Computed properties of NaScTiPbO6 (R3)

NaScTiPbO6 was built from NaScPb2O6 (R3) by replacing 50% of the Pb by Ti in an ordered pattern.

Method
Our DFT code relaxed the cell in r2SCAN, with our DFT code's soft PAW datasets, plane waves to 500 eV, Gaussian smearing of 0.02 eV. That geometry also served for the hybrid HSE06 (VASP). A copy was also relaxed with PBEsol (our DFT code).

Computing times, on virtual CPUs of a shared AMD EPYC server
Method | k-points | One run
r2SCAN (our DFT code) | 6×6×6 | 49 s on 1 CPU
PBEsol (our DFT code) | 6×6×6 | 29 s on 1 CPU
r2SCAN+rVV10 (our DFT code) | 6×6×6 | 40 s on 1 CPU
Hartree-Fock (VASP) | 3×3×3 | not given
HSE06 (VASP) | 3×3×3 | not given
HSE06+BSE (VASP) | 5×5×5 | not given
PBEsol+DMFT (w2dynamics) | 8×8×8 | not given
One run is the wall time to compute the 10-atom cell from scratch, at fixed geometry with those k-points, plus any analysis of its bands, orbitals and charges, which differs between methods. The time of a method with +BSE in its name includes its semilocal bands and screening, but not the run whose gap it borrows. DMFT's k-points and times are for primitive cells, which can have fewer atoms, and one run covers its bands and all the iterations of its loop.

Spin-orbit coupling is left out of the properties listed below, though the crystal holds Pb.

Structure
The crystal is trigonal (R3). Its primitive cell in POSCAR format:
NaScTiPbO6
1.0
-2.682 4.8484 1.5485
2.682 4.8484 1.5485
0 4.8484 -3.0969
O Na Sc Ti Pb
6 1 1 1 1
Direct
0.1739 0.5756 0.8807
0.5756 0.8807 0.1739
0.8807 0.1739 0.5756
0.4583 0.0624 0.6462
0.0624 0.6462 0.4583
0.6462 0.4583 0.0624
0.0036 0.0036 0.0036
0.49 0.49 0.49
0.782 0.782 0.782
0.2784 0.2784 0.2784

Stability
At 0 K, r2SCAN finds no imaginary vibration at the zone centre. Its r2SCAN energy of mixing from NaScPb2O6 and NaScTi2O6 in the R3 structure is +5 meV/atom.

Properties
Band gap (eV): r2SCAN gives 2.68, HSE06 gives 3.67, PBEsol gives 2.24
Formation energy (eV/atom): r2SCAN gives −2.541, PBEsol gives −2.373
Volume per atom (Å³): r2SCAN gives 12.08, PBEsol gives 12.05
Mean static permittivity: r2SCAN gives 20.4, PBEsol gives 21.9

In r2SCAN the gap is nearly direct; the valence edge is mainly O p; the conduction edge is mainly Pb s, Ti d and O p. Hartree-Fock typically makes a semiconductor's gap 5.9 eV too wide. Hartree-Fock in the program VASP disagrees on the band gap, giving 11.96 eV. Dynamical mean-field theory (PBEsol+DMFT in w2dynamics; U = 4.6 eV and J = 0.57 eV on Ti d; a static U of 8 eV on O p) describes the paramagnet at 600 K. Such results depend on U and J, and a gap is typically 0.6 eV off. The paramagnet is an insulator, whose states are 2% Ti d just below the gap and 24% just above. It has a gap of about 3.6 eV and no large unscreened d moment. Excitons were added by the Bethe-Salpeter equation (HSE06+BSE, in VASP), on r2SCAN bands moved rigidly to the gap of HSE06. In tests, such excitons' binding energies lay 10 to 90% above those of published calculations. The ions are held still. In a polar crystal their screening weakens the real binding, at times severalfold if it is well under 1 eV. The equation's k-mesh and limited bands can put its refractive index 5% off, or 10% near the absorption edge. HSE06's gap is often 1 to 3 eV too narrow in a wide-gap crystal, and about 1 eV in a thin film, which puts the excitons too low by as much, and an index up to 15% too high. In HSE06+BSE, the lowest direct exciton's binding energy is 0.52 eV, the lowest bright exciton's energy is 3.22 eV and the mean refractive index at 589 nm is 2.45. The binding energy counts from the smallest direct gap, and that exciton is dark or weak.